Mo4S3Se2Te3 (Pm)

The starting structure is that of Mo2S3Se (P3m1), with half of the S replaced by Te in one ordered arrangement.

Structure relaxed by PBE+D3(BJ) in the program GPAW. Also run on that structure: the hybrid HSE06@PBE (GPAW). Relaxed separately: the machine-learned potential PET-OMAD-S+D3(BJ).

Computing times, on virtual CPUs of a shared server
Method | k-points | One run
PBE+D3(BJ) (GPAW) | 4×8×2 | 2.5 min on 4 CPUs
GLLB-SC (GPAW) | 4×8×2 | 4.3 min on 2 CPUs
HSE06@PBE (GPAW) | 3×4×1 | 2.1 min on 2 CPUs
PET-OMAD-S+D3(BJ) | n/a | under 1 s on 1 CPU
One run is the wall time to compute the 12-atom cell from scratch, at fixed geometry with those k-points, plus any analysis of its bands, orbitals and charges, which differs between methods.

The HSE06@PBE k-mesh misses a band edge, which was reached by a step of 0.10 eV along the PBE+D3(BJ) bands. Spin-orbit coupling is left out of the properties listed below, though the crystal holds Te. The formation energy's elemental references include the S8 molecule. In PBE+D3(BJ), the conduction edge lies off the points of symmetry and was only roughly located, which at times puts the electron mass 10% or more off.

The crystal is monoclinic (Pm). Its primitive cell in extended XYZ format, in Å:
12
Lattice="5.6836 0 0.0046 0 3.3091 0 -0.5732 0 13.0559" pbc="T T T"
S 5.114 0 11.355
S 5.117 0 8.273
S 1.882 0 4.74
Se 1.878 0 1.546
Se 4.726 1.655 1.612
Mo 1.262 0 9.8
Mo 0.014 0 3.249
Mo 4.256 1.655 9.805
Mo 2.793 1.655 3.243
Te 2.294 1.655 11.657
Te 2.293 1.655 7.93
Te 4.717 1.655 5.158

Band gap (eV): PBE+D3(BJ) gives 0.59, HSE06@PBE gives 0.99
Formation energy (eV/atom): PBE+D3(BJ) gives −0.648, PET-OMAD-S+D3(BJ) gives −0.666
Volume per atom (Å³): PBE+D3(BJ) gives 20.46, PET-OMAD-S+D3(BJ) gives 19.41
Bulk modulus (GPa): PET-OMAD-S+D3(BJ) gives 70
Harmonic-mean electron mass (m_e): PBE+D3(BJ) gives 0.548

In PBE+D3(BJ) the gap is indirect; the valence edge is mainly Mo d; the conduction edge is mainly Mo d.

At 0 K, PET-OMAD-S+D3(BJ) finds no imaginary vibration in a supercell of 24 atoms.